Tetragonal AgTeCl2F4 from first principles

This crystal was derived from AgTeF6 (C2/m) by replacing 33.3% of the F by Cl in an ordered pattern.

We optimised the atoms and lattice with plane-wave r2SCAN in VASP, keeping the symmetry. For comparison we relaxed it with the machine-learned potential PET-MAD-S 1.6.

Computing times, on virtual CPUs of a shared Intel Xeon server
Method | k-points | One run
r2SCAN (VASP) | 7×7×7 | not given
r2SCAN (GPAW) | 7×7×7 | 2.7 min on 8 CPUs
r2SCAN-L (VASP) | 7×7×7 | not given
HSE06 (VASP) | 6×6×6 | not given
PET-MAD-S 1.6 | n/a | under 1 s on 1 CPU
One run is the wall time to compute the 8-atom cell from scratch, at fixed geometry with those k-points, plus any analysis of its bands, orbitals and charges, which differs between methods. HSE06 (VASP) takes its exact exchange from every second k-point along each axis.

The density of states is a broadened average over interpolated bands, and can be 20% or more from the value at the Fermi level itself.

Property | r2SCAN | PET-MAD-S 1.6
Formation energy (eV/atom) | −1.468 | −1.430
Volume per atom (Å³) | 23.12 | 23.14
Bulk modulus (GPa) | n/a | 42
Density of states within 0.4 eV of E_F (states/eV per atom) | 0.16 | n/a

It has no band gap in r2SCAN. It has none in HSE06 either.

At 0 K, PET-MAD-S 1.6 finds a vibration that is very soft or unstable.

data_AgTeCl2F4
_symmetry_space_group_name_H-M 'I4/mmm'
_symmetry_Int_Tables_number 139
_cell_length_a 6.078
_cell_length_b 6.078
_cell_length_c 10.014
_cell_angle_alpha 90
_cell_angle_beta 90
_cell_angle_gamma 90
loop_
_atom_site_label
_atom_site_fract_x
_atom_site_fract_y
_atom_site_fract_z
F1 0.2685 0.2685 0
Cl1 0 0 0.2545
Ag1 0 0 0
Te1 0 0 0.5